Relaxed structures: LaOI

Sheets with different numbers of (001) layers were taken from layered LaOI, stacked as in the bulk. Each sheet stands free in vacuum, and its atoms and in-plane lattice relaxed.

LaOI (P4/nmm), relaxed in r2SCAN+D3(BJ) (VASP):
{"group": "P4/nmm", "origin": 2, "cell": {"a": 4.149, "c": 9.164}, "sites": [["I", "2c", 0.25, 0.25, 0.3335], ["La", "2c", 0.25, 0.25, 0.8706], ["O", "2a", 0.25, 0.75, 0]]}

A sheet of LaOI (P4/nmm), 1 layer, relaxed in r2SCAN+D3(BJ) (VASP):
6
Lattice="4.1386 0 0 0 4.1386 0 0 0 19.0744" pbc="T T F"
I 2.069 0 6.443
La 0 2.069 8.345
O 0 0 9.537
O 2.069 2.069 9.537
La 2.069 0 10.73
I 0 2.069 12.631

A sheet of LaOI (P4/nmm), 1 layer, relaxed in LDA (CP2K):
6
Lattice="4.0863 0 0 0 4.0863 0 0 0 19.0744" pbc="T T F"
I 2.043 0 6.492
La 0 2.043 8.347
O 0 0 9.537
O 2.043 2.043 9.537
La 2.043 0 10.728
I 0 2.043 12.583

A sheet of LaOI (P4/nmm), 2 layers, relaxed in r2SCAN+D3(BJ) (VASP):
12
Lattice="4.145 0 0 0 4.145 0 0 0 28.2717" pbc="T T F"
I 2.073 0 6.461
La 0 2.073 8.359
O 0 0 9.547
O 2.073 2.073 9.547
La 2.073 0 10.735
I 0 2.073 12.608
I 2.073 0 15.664
La 0 2.073 17.537
O 0 0 18.725
O 2.073 2.073 18.725
La 2.073 0 19.913
I 0 2.073 21.811

A sheet of LaOI (P4/nmm), 2 layers, relaxed in LDA (CP2K):
12
Lattice="4.094 0 0 0 4.094 0 0 0 28.2717" pbc="T T F"
I 2.047 0 6.622
La 0 2.047 8.474
O 0 0 9.661
O 2.047 2.047 9.661
La 2.047 0 10.848
I 0 2.047 12.684
I 2.047 0 15.588
La 0 2.047 17.424
O 0 0 18.611
O 2.047 2.047 18.611
La 2.047 0 19.798
I 0 2.047 21.65
